Crystal record: SnSi2Ge6C (Cm)

This crystal was modelled from SnSi8C (Cm; itself made from Si by substitution) by replacing 75% of the Si by Ge in an ordered pattern.

The geometry is from r2SCAN (our DFT code, 500 eV cutoff) under symmetry constraints. Values from PBEsol (our DFT code) and the machine-learned potential MACE-MPA-0 follow a separate relaxation.

Computing times, on virtual CPUs of a shared AMD EPYC server
Method | k-points | One run
r2SCAN (our DFT code) | 8×6×8 | 4.4 min on 2 CPUs
PBEsol (our DFT code) | 8×6×8 | 2.9 min on 1 CPU
r2SCAN+SOC (our DFT code) | 8×6×8 | 4.4 min on 6 CPUs
mBEEF (VASP) | 8×6×8 | not given
HSE06 (our DFT code) | 8×6×8 | 3.6 min on 12 CPUs
MACE-MPA-0 | n/a | under 1 s on 1 CPU
One run is the wall time to compute the 10-atom cell from scratch, at fixed geometry with those k-points, plus any analysis of its bands, orbitals and charges, which differs between methods.

The formation energy's elemental references include diamond-cubic C. The hardness isn't simulated, but is estimated as 0.151 times the shear modulus, by Teter's empirical rule. In tests on known covalent crystals, that was typically within 20% of the measured hardness, and at times 50% off. It leaves out the hardening of real samples by alloying, dopants and other defects.

Monoclinic, Cm (No. 8), with a = 20.239 Å, b = 3.874 Å, c = 5.503 Å, β = 105.5°
C 2a (0.9070, 0, 0.651)
Ge 2a (0.3047, 0, 0.014), 2a (0.4945, 0, 0.247), 2a (0.4044, 0, 0.842), 2a (0.6979, 0, 0.464), 2a (0.0951, 0, 0.862), 2a (0.9886, 0, 0.511)
Si 2a (0.1958, 0, 0.713), 2a (0.5979, 0, 0.117)
Sn 2a (0.8139, 0, 0.330)

Property | Method and value
Formation energy (eV/atom) | r2SCAN gives 0.244, PBEsol gives 0.239, MACE-MPA-0 gives 0.234
Volume per atom (Å³) | r2SCAN gives 20.79, PBEsol gives 20.67, MACE-MPA-0 gives 21.08
Bulk modulus (GPa) | r2SCAN gives 81, PBEsol gives 78, MACE-MPA-0 gives 66
Vickers hardness estimate (GPa) | r2SCAN gives 8.8, PBEsol gives 7.8, MACE-MPA-0 gives 4.6

It has no band gap in r2SCAN. It has none in HSE06 either.

At 0 K, PBEsol finds no imaginary vibration at the zone centre. In r2SCAN it is unstable against its elements.